Relaxed structures: TaMoS3Se

In TaMoS3Se, one Se atom in 4 was replaced by As, Br or Te. All runs used one cell of 24 atoms, in which the atoms and the lattice relaxed.

TaMoS3Se (R3m), relaxed in optB88-vdW (CP2K):
{"group": "R3m", "cell": {"a": 3.305, "c": 37.042}, "sites": [["Mo", "3a", 0, 0, 0.5031], ["S", "3a", 0, 0, 0.2898], ["S", "3a", 0, 0, 0.3747], ["S", "3a", 0, 0, 0.8772], ["Se", "3a", 0, 0, 0.7903], ["Ta", "3a", 0, 0, 0.9989]]}

As substituting for Se in TaMoS3Se (R3m), 1 in 4, relaxed in r2SCAN+D3(BJ) (our DFT code):
{"group": "R3m", "cell": {"a": 6.584, "c": 36.399}, "sites": [["As", "3a", 0, 0, 0.2106], ["Mo", "3a", 0, 0, 0.4976], ["Mo", "9b", 0.1671, 0.3341, 0.8305], ["S", "3a", 0, 0, 0.1236], ["S", "3a", 0, 0, 0.6233], ["S", "3a", 0, 0, 0.7113], ["S", "9b", 0.0026, 0.5013, 0.1236], ["S", "9b", 0.1676, 0.3353, 0.043], ["S", "9b", 0.1686, 0.3371, 0.9582], ["Se", "9b", 0.1671, 0.3341, 0.5433], ["Ta", "3a", 0, 0, 0.0003], ["Ta", "9b", 0.1719, 0.3439, 0.3339]]}

As substituting for Se in TaMoS3Se (R3m), 1 in 4, relaxed in rVV10 (our DFT code):
{"group": "R3m", "cell": {"a": 6.671, "c": 36.767}, "sites": [["As", "3a", 0, 0, 0.7888], ["Mo", "3a", 0, 0, 0.5028], ["Mo", "9b", 0.0014, 0.5007, 0.5032], ["S", "3a", 0, 0, 0.2892], ["S", "3a", 0, 0, 0.3759], ["S", "3a", 0, 0, 0.877], ["S", "9b", 0.0003, 0.5001, 0.2896], ["S", "9b", 0.0017, 0.5009, 0.3756], ["S", "9b", 0.1677, 0.3354, 0.2103], ["Se", "9b", 0.0006, 0.5003, 0.7898], ["Ta", "3a", 0, 0, 0.9995], ["Ta", "9b", 0.0024, 0.5012, 0.9993]]}

As substituting for Se in TaMoS3Se (R3m), 1 in 4, relaxed in optB88-vdW (CP2K):
{"group": "R3m", "cell": {"a": 6.623, "c": 36.711}, "sites": [["As", "3a", 0, 0, 0.789], ["Mo", "3a", 0, 0, 0.503], ["Mo", "9b", 0.0013, 0.5006, 0.5034], ["S", "3a", 0, 0, 0.2889], ["S", "3a", 0, 0, 0.3758], ["S", "3a", 0, 0, 0.8772], ["S", "9b", 0.0011, 0.5005, 0.2898], ["S", "9b", 0.0024, 0.5012, 0.3749], ["S", "9b", 0.1677, 0.3354, 0.2104], ["Se", "9b", 0.0006, 0.5003, 0.79], ["Ta", "3a", 0, 0, 0.9993], ["Ta", "9b", 0.0058, 0.5029, 0.9991]]}

Br substituting for Se in TaMoS3Se (R3m), 1 in 4, relaxed in r2SCAN+D3(BJ) (our DFT code):
{"group": "R3m", "cell": {"a": 6.567, "c": 36.363}, "sites": [["Br", "3a", 0, 0, 0.2125], ["Mo", "3a", 0, 0, 0.4971], ["Mo", "9b", 0.0028, 0.5014, 0.4976], ["S", "3a", 0, 0, 0.1235], ["S", "3a", 0, 0, 0.6231], ["S", "3a", 0, 0, 0.7112], ["S", "9b", 0.1676, 0.3352, 0.958], ["S", "9b", 0.1677, 0.3354, 0.043], ["S", "9b", 0.1684, 0.3368, 0.4559], ["Se", "9b", 0.0009, 0.5005, 0.2103], ["Ta", "3a", 0, 0, 0.0006], ["Ta", "9b", 0.1714, 0.3428, 0.3339]]}

Br substituting for Se in TaMoS3Se (R3m), 1 in 4, relaxed in rVV10 (our DFT code):
{"group": "R3m", "cell": {"a": 6.659, "c": 36.676}, "sites": [["Br", "3a", 0, 0, 0.213], ["Mo", "3a", 0, 0, 0.4968], ["Mo", "9b", 0.0029, 0.5015, 0.4974], ["S", "3a", 0, 0, 0.1232], ["S", "3a", 0, 0, 0.6238], ["S", "3a", 0, 0, 0.7106], ["S", "9b", 0.1668, 0.3336, 0.9575], ["S", "9b", 0.1669, 0.3338, 0.0437], ["S", "9b", 0.1685, 0.337, 0.4554], ["Se", "9b", 0.001, 0.5005, 0.2107], ["Ta", "3a", 0, 0, 0.0006], ["Ta", "9b", 0.1677, 0.3355, 0.334]]}

Br substituting for Se in TaMoS3Se (R3m), 1 in 4, relaxed in optB88-vdW (CP2K):
{"group": "R3m", "cell": {"a": 6.612, "c": 36.64}, "sites": [["Br", "3a", 0, 0, 0.7871], ["Mo", "3a", 0, 0, 0.5034], ["Mo", "9b", 0.1681, 0.3363, 0.8362], ["S", "3a", 0, 0, 0.2892], ["S", "3a", 0, 0, 0.3759], ["S", "3a", 0, 0, 0.877], ["S", "9b", 0.0008, 0.5004, 0.3751], ["S", "9b", 0.001, 0.5005, 0.2899], ["S", "9b", 0.0034, 0.5017, 0.8781], ["Se", "9b", 0.1671, 0.3342, 0.123], ["Ta", "3a", 0, 0, 0.9991], ["Ta", "9b", 0.0047, 0.5024, 0.9991]]}

Te substituting for Se in TaMoS3Se (R3m), 1 in 4, relaxed in r2SCAN+D3(BJ) (our DFT code):
{"group": "R3m", "cell": {"a": 6.591, "c": 37.11}, "sites": [["Mo", "3a", 0, 0, 0.5037], ["Mo", "9b", 0.1686, 0.3371, 0.8372], ["S", "3a", 0, 0, 0.2903], ["S", "3a", 0, 0, 0.3741], ["S", "3a", 0, 0, 0.8763], ["S", "9b", 0.0003, 0.5002, 0.2899], ["S", "9b", 0.1672, 0.3344, 0.2107], ["S", "9b", 0.1675, 0.3351, 0.7073], ["Se", "9b", 0.1667, 0.3334, 0.1252], ["Ta", "3a", 0, 0, 0.9983], ["Ta", "9b", 0.1673, 0.3346, 0.3321], ["Te", "3a", 0, 0, 0.7859]]}

Te substituting for Se in TaMoS3Se (R3m), 1 in 4, relaxed in rVV10 (our DFT code):
{"group": "R3m", "cell": {"a": 6.688, "c": 37.283}, "sites": [["Mo", "3a", 0, 0, 0.504], ["Mo", "9b", 0.1685, 0.337, 0.8376], ["S", "3a", 0, 0, 0.2887], ["S", "3a", 0, 0, 0.3753], ["S", "3a", 0, 0, 0.877], ["S", "9b", 0.0001, 0.5, 0.3738], ["S", "9b", 0.0024, 0.5012, 0.2896], ["S", "9b", 0.1673, 0.3345, 0.2113], ["Se", "9b", 0.0002, 0.5001, 0.7916], ["Ta", "3a", 0, 0, 0.9981], ["Ta", "9b", 0.0072, 0.5036, 0.9986], ["Te", "3a", 0, 0, 0.7855]]}

Te substituting for Se in TaMoS3Se (R3m), 1 in 4, relaxed in optB88-vdW (CP2K):
{"group": "R3m", "cell": {"a": 6.64, "c": 37.338}, "sites": [["Mo", "3a", 0, 0, 0.5045], ["Mo", "9b", 0.1685, 0.3371, 0.8379], ["S", "3a", 0, 0, 0.2895], ["S", "3a", 0, 0, 0.3738], ["S", "3a", 0, 0, 0.8772], ["S", "9b", 0.0008, 0.5004, 0.2894], ["S", "9b", 0.1671, 0.3341, 0.2115], ["S", "9b", 0.1673, 0.3346, 0.7066], ["Se", "9b", 0.0001, 0.5, 0.7921], ["Ta", "3a", 0, 0, 0.9978], ["Ta", "9b", 0.0009, 0.5005, 0.9982], ["Te", "3a", 0, 0, 0.7857]]}
